LaZnIn2 (P4/mmm)

This crystal was derived from ScZnIn2 (P4/mmm) by replacing Sc by La.

How was it computed?
The geometry is from r2SCAN (our DFT code, 500 eV cutoff) under symmetry constraints. Values from PBEsol (our DFT code) follow a separate relaxation.

Computing times, on virtual CPUs of a shared AMD EPYC server
Method | k-points | One run
r2SCAN (our DFT code) | 8×8×9 | 33 s on 1 CPU
PBEsol (our DFT code) | 8×8×9 | 13 s on 1 CPU
TPSS (VASP) | 8×8×9 | not given
HISS (our DFT code) | 7×7×7 | 31 s on 4 CPUs
HSE06 (our DFT code) | 7×7×7 | 31 s on 4 CPUs
One run is the wall time to compute the 4-atom cell from scratch, at fixed geometry with those k-points, plus any analysis of its bands, orbitals and charges, which differs between methods.

A machine-learned potential finds that this structure, once disturbed, distorts and gains at least 14 meV per atom. The plasma energy is the unscreened one, from the bands' slopes on the Fermi surface, which was sampled on a fine grid of its own, and not on the k-mesh. It is not the plasmon's energy, which is shifted by transitions between bands. Among metals that have been measured, Drude fits to optical data mostly come within 10% of such values for simple and noble metals. They are up to about 40% lower for transition metals and their compounds, and lower still for strongly correlated ones. The mean over directions is a root mean square. The product ρλ of resistivity and mean free path follows from the Fermi surface alone, which was sampled on a fine grid of its own, and not on the k-mesh. It assumes one mean free path λ for all electrons, and gives neither ρ nor λ by itself. The smaller it is, the less resistivity a thin film's or wire's surfaces add. As a guide to real films it is rough: among metals that have been measured, fits to resistivity against thickness match it for some, and are larger for most, at times tenfold. The mean over directions is a harmonic one.

What does the calculation predict?
Method | Formation energy (eV/atom) | Volume per atom (Å³) | Drude plasma energy (mean over directions), in eV | Resistivity times mean free path, ρλ (mean over directions), in 10⁻¹⁶ Ω m²
r2SCAN | −0.432 | 25.29 | 4.67 | 17.6
PBEsol | −0.375 | 24.35 | 4.48 | 17.0

It has no band gap in r2SCAN. It has none in HISS or HSE06 either.

What is known of its stability?
At 0 K, PBEsol finds no imaginary vibration at the zone centre, though the machine-learned potential PET-OMat-S finds it unstable, with imaginary vibration in a supercell of 32 atoms (down to 31i cm⁻¹).

Where are the atoms?
data_LaZnIn2
_symmetry_space_group_name_H-M 'P4/mmm'
_symmetry_Int_Tables_number 123
_cell_length_a 4.636
_cell_length_b 4.636
_cell_length_c 4.705
_cell_angle_alpha 90
_cell_angle_beta 90
_cell_angle_gamma 90
loop_
_atom_site_label
_atom_site_fract_x
_atom_site_fract_y
_atom_site_fract_z
La1 0 0 0
Zn1 0.5 0.5 0
In1 0 0.5 0.5